Triclinic Cu4Hg2SiGeS4Se4 from first principles

This crystal was derived from Cu2HgGeS2Se2 (C2) by replacing 50% of the Ge by Si in an ordered pattern.

Method
We optimised the atoms and lattice with plane-wave r2SCAN in VASP. We then ran the hybrid HSE06 (VASP) on the result. For comparison we relaxed it with PBEsol (GPAW).

Computing times, on virtual CPUs of a shared Intel Xeon server
Method | k-points | One run
r2SCAN (VASP) | 4×4×4 | not given
r2SCAN (GPAW) | 4×4×4 | 26 min on 8 CPUs
PBEsol (GPAW) | 4×4×4 | 3.4 min on 8 CPUs
SCAN+rVV10 (VASP) | 4×4×4 | not given
HSE06 (VASP) | 3×3×2 | not given
B3PW91 (VASP) | 3×3×2 | not given
One run is the wall time to compute the 16-atom cell from scratch, at fixed geometry with those k-points, plus any analysis of its bands, orbitals and charges, which differs between methods.

Spin-orbit coupling is left out of the properties listed below, though the crystal holds Hg. The formation energy's elemental references include the S8 molecule.

Structure
The crystal is triclinic, P1 (No. 1), with a = 6.629 Å, b = 6.689 Å, c = 7.965 Å, α = 89.5°, β = 89.6°, γ = 73.5°. Its sites are S (0.875, 0.379, 0.029), (0.382, 0.884, 0.520), (0.403, 0.347, 0.248), (0.887, 0.845, 0.749); Cu (0.236, 0.263, 0.020), (0.738, 0.763, 0.514), (0.765, 0.732, 0.989), (0.269, 0.234, 0.485); Si (0.742, 0.259, 0.242); Ge (0.242, 0.758, 0.742); Se (0.389, 0.893, 0.973), (0.885, 0.387, 0.466), (0.330, 0.386, 0.749), (0.831, 0.900, 0.248); Hg (0.747, 0.249, 0.748), (0.249, 0.753, 0.250).

Properties
Band gap (eV): r2SCAN gives 0.24, HSE06 gives 0.99, PBEsol gives 0.00
Formation energy (eV/atom): r2SCAN gives −0.381, PBEsol gives −0.328
Volume per atom (Å³): r2SCAN gives 21.16, PBEsol gives 20.86

The r2SCAN gap is so narrow that the bands may be crossed or inverted. The hybrid B3PW91 in the program VASP disagrees on the band gap, giving 1.26 eV.

Stability
At 0 K, the machine-learned potential MACE-MPA-0 finds no imaginary vibration in a supercell of 64 atoms.